Relaxed structures: InGaN2

In InGaN2, every Ga atom was replaced by B or Sc. Each began in the structure of InGaN2, and the atoms and the lattice relaxed within its symmetry.

InGaN2 (P-4m2), relaxed in revPBE (SIESTA):
{"group": "P-4m2", "cell": {"a": 3.416, "c": 4.897}, "sites": [["Ga", "1a", 0, 0, 0], ["In", "1c", 0.5, 0.5, 0.5], ["N", "2g", 0, 0.5, 0.221]]}

InScN2 (P-4m2), relaxed in PBE (GPAW):
{"group": "P-4m2", "cell": {"a": 3.529, "c": 4.895}, "sites": [["In", "1c", 0.5, 0.5, 0.5], ["N", "2g", 0, 0.5, 0.2356], ["Sc", "1a", 0, 0, 0]]}

InScN2 (P-4m2), relaxed in revPBE (SIESTA):
{"group": "P-4m2", "cell": {"a": 3.568, "c": 4.947}, "sites": [["In", "1c", 0.5, 0.5, 0.5], ["N", "2g", 0, 0.5, 0.2325], ["Sc", "1a", 0, 0, 0]]}

InScN2 (P-4m2), held on the lattice of InGaN2, relaxed in PBE (GPAW):
{"group": "P-4m2", "cell": {"a": 3.394, "c": 4.848}, "sites": [["In", "1c", 0.5, 0.5, 0.5], ["N", "2g", 0, 0.5, 0.237], ["Sc", "1a", 0, 0, 0]]}
